Relaxed structures: SrC2

The crystal structure of SrC2 was changed from P-1 (form 1) to C2/m, P-1 (form 2) or I4/mmm. The composition was held, and the atoms and the lattice relaxed within each structure's symmetry.

SrC2 (C2/m), relaxed in PBEsol (VASP):
{"group": "C2/m", "cell": {"a": 7.504, "b": 4.047, "c": 7.785, "beta": 107.5}, "sites": [["C", "4i", 0.0424, 0.5, 0.9413], ["C", "4i", 0.0765, 0, 0.5621], ["Sr", "4i", 0.2039, 0, 0.2478]]}

SrC2 (I4/mmm), relaxed in PBEsol (VASP):
{"group": "I4/mmm", "cell": {"a": 4.056, "c": 6.753}, "sites": [["C", "4e", 0, 0, 0.4066], ["Sr", "2a", 0, 0, 0]]}
